Crystal record: Fe2Ga8AlIn (I4/m)

This crystal was built from FeGa4Al (I4/mcm) by replacing 50% of the Al by In in an ordered pattern.

Method
Structure relaxed by r2SCAN in the program VASP. Relaxed separately: PBEsol (GPAW) and the machine-learned potential PET-OMat-S.

Computing times, on virtual CPUs of a shared Intel Xeon server
Method | k-points | One run
r2SCAN (VASP) | 7×7×7 | not given
r2SCAN (GPAW) | 7×7×7 | 6 min on 8 CPUs
PBEsol (GPAW) | 7×7×7 | 1.9 min on 8 CPUs
PET-OMat-S | n/a | under 1 s on 1 CPU
PBEsol+DMFT (w2dynamics) | 6×6×6 | not given
One run is the wall time to compute the 12-atom cell from scratch, at fixed geometry with those k-points, plus any analysis of its bands, orbitals and charges, which differs between methods. DMFT's k-points and times are for primitive cells, which can have fewer atoms, and one run covers its bands and all the iterations of its loop.

r2SCAN tends to overstate a metal's moments. Bulk Fe2Ga8AlIn was computed with parallel spins. At its relaxed geometry under PBEsol, the lower of two antiparallel starts ends within 15 meV per magnetic atom, so the true order is left open. That test may not hold for r2SCAN, which finds much larger moments.

Structure
The crystal is tetragonal (I4/m). Its primitive cell in fractional coordinates:
a, b, c = 6.699, 6.699, 6.699 Å; α, β, γ = 123.34°, 123.34°, 84.31°
In 0 0 0
Al 0.5 0.5 0
Fe 0.2592 0.2592 0
Fe 0.7408 0.7408 0
Ga 0.7912 0.3072 0.8015
Ga 0.2088 0.6928 0.1985
Ga 0.3072 0.5058 0.516
Ga 0.6928 0.4942 0.484
Ga 0.5058 0.9897 0.1985
Ga 0.4942 0.0103 0.8015
Ga 0.9897 0.7912 0.484
Ga 0.0103 0.2088 0.516

Properties
Method | Formation energy (eV/atom) | Spin moment per atom (μB) | Volume per atom (Å³) | Bulk modulus (GPa)
r2SCAN | 0.010 | 0.30 | 16.73 | n/a
PBEsol | −0.088 | 0.16 | 16.30 | n/a
PET-OMat-S | −0.066 | n/a | 16.94 | 77

It has no band gap in r2SCAN, and the states at the Fermi level are mainly Fe d and Ga p. VdW-DF2 in the program VASP disagrees on the volume per atom, giving 19.70 Å³. Dynamical mean-field theory (PBEsol+DMFT in w2dynamics; U = 6.6 eV and J = 0.82 eV on Fe d) describes the paramagnet at 600 K. Such results depend on U and J. The paramagnet is a Fermi liquid. It has a mass enhancement of 1.6 and unscreened d moments of up to 0.8 μB.

Stability
At 0 K, PET-OMat-S finds no imaginary vibration at the zone centre.